Relaxed structures: Co3Pd5Ni2

Hydrostatic pressure was applied to Co3Pd5Ni2. The atoms and the lattice relaxed at each pressure.

Co3Pd5Ni2 (P3m1), at 2.5 GPa, spin-polarized, relaxed in PBE (VASP):
{"group": "P3m1", "cell": {"a": 2.674, "c": 21.271}, "sites": [["Co", "1a", 0, 0, 0.7417], ["Co", "1c", "2/3", "1/3", 0.2518], ["Co", "1c", "2/3", "1/3", 0.4527], ["Ni", "1a", 0, 0, 0.1639], ["Ni", "1a", 0, 0, 0.5409], ["Pd", "1a", 0, 0, 0.3522], ["Pd", "1a", 0, 0, 0.9515], ["Pd", "1c", "2/3", "1/3", 0.0635], ["Pd", "1c", "2/3", "1/3", 0.6423], ["Pd", "1c", "2/3", "1/3", 0.8396]]}

Co3Pd5Ni2 (P3m1), at 5 GPa, spin-polarized, relaxed in PBE (VASP):
{"group": "P3m1", "cell": {"a": 2.663, "c": 21.18}, "sites": [["Co", "1a", 0, 0, 0.7417], ["Co", "1c", "2/3", "1/3", 0.2518], ["Co", "1c", "2/3", "1/3", 0.4526], ["Ni", "1a", 0, 0, 0.1638], ["Ni", "1a", 0, 0, 0.541], ["Pd", "1a", 0, 0, 0.3522], ["Pd", "1a", 0, 0, 0.9515], ["Pd", "1c", "2/3", "1/3", 0.0634], ["Pd", "1c", "2/3", "1/3", 0.6423], ["Pd", "1c", "2/3", "1/3", 0.8397]]}

Co3Pd5Ni2 (P3m1), at 7.5 GPa, spin-polarized, relaxed in PBE (VASP):
{"group": "P3m1", "cell": {"a": 2.653, "c": 21.095}, "sites": [["Co", "1a", 0, 0, 0.7417], ["Co", "1c", "2/3", "1/3", 0.2518], ["Co", "1c", "2/3", "1/3", 0.4526], ["Ni", "1a", 0, 0, 0.1638], ["Ni", "1a", 0, 0, 0.541], ["Pd", "1a", 0, 0, 0.3522], ["Pd", "1a", 0, 0, 0.9515], ["Pd", "1c", "2/3", "1/3", 0.0633], ["Pd", "1c", "2/3", "1/3", 0.6423], ["Pd", "1c", "2/3", "1/3", 0.8398]]}

Co3Pd5Ni2 (P3m1), at 7.5 GPa, spin-polarized, relaxed in r2SCAN (GPAW):
{"group": "P3m1", "cell": {"a": 2.639, "c": 21.056}, "sites": [["Co", "1a", 0, 0, 0.7419], ["Co", "1c", "2/3", "1/3", 0.2511], ["Co", "1c", "2/3", "1/3", 0.4527], ["Ni", "1a", 0, 0, 0.1634], ["Ni", "1a", 0, 0, 0.541], ["Pd", "1a", 0, 0, 0.3518], ["Pd", "1a", 0, 0, 0.9522], ["Pd", "1c", "2/3", "1/3", 0.064], ["Pd", "1c", "2/3", "1/3", 0.6416], ["Pd", "1c", "2/3", "1/3", 0.8404]]}
